Trigonal ZrW2N3 from first principles

ZrW2N3 was built from HfNb2N3 (P-3m1; itself made from NbN by substitution) by replacing Hf by Zr, then replacing Nb by W.

We optimised the atoms and lattice with plane-wave PBEsol in VASP, keeping the symmetry. For comparison we relaxed it with the machine-learned potential PET-OMAD-S.

Computing times, on virtual CPUs of a shared server
Method | k-points | One run
PBEsol (VASP) | 15×15×5 | 2.3 min on 1 CPU
SCAN (VASP) | 15×15×5 | 4.8 min on 2 CPUs
PET-OMAD-S | n/a | under 1 s on 1 CPU
One run is the wall time to compute the 6-atom cell from scratch, at fixed geometry with those k-points, plus any analysis of its bands, orbitals and charges, which differs between methods.

A machine-learned potential finds that this structure, once disturbed, distorts and gains at least 294 meV per atom. The density of states is a broadened average over interpolated bands, and can be 20% or more from the value at the Fermi level itself.

Property | Method and value
Formation energy (eV/atom) | PBEsol gives −0.654, PET-OMAD-S gives −0.621
Volume per atom (Å³) | PBEsol gives 10.55, PET-OMAD-S gives 10.49
Bulk modulus (GPa) | PET-OMAD-S gives 338
Density of states at E_F (states/eV per atom) | PBEsol gives 0.43

It has no band gap in PBEsol, and the states at the Fermi level are mainly W d.

At 0 K, PET-OMAD-S finds it unstable, with imaginary vibration in a supercell of 24 atoms (down to 253i cm⁻¹).

The crystal is trigonal (P-3m1). Its primitive cell in extended XYZ format, in Å:
6
Lattice="3.085 0 0 -1.5425 2.6717 0 0 0 7.678" pbc="T T T"
N 0 1.781 6.334
N 0 0 3.839
N 1.542 0.891 1.344
W 1.542 0.891 5.178
W 0 1.781 2.5
Zr 0 0 0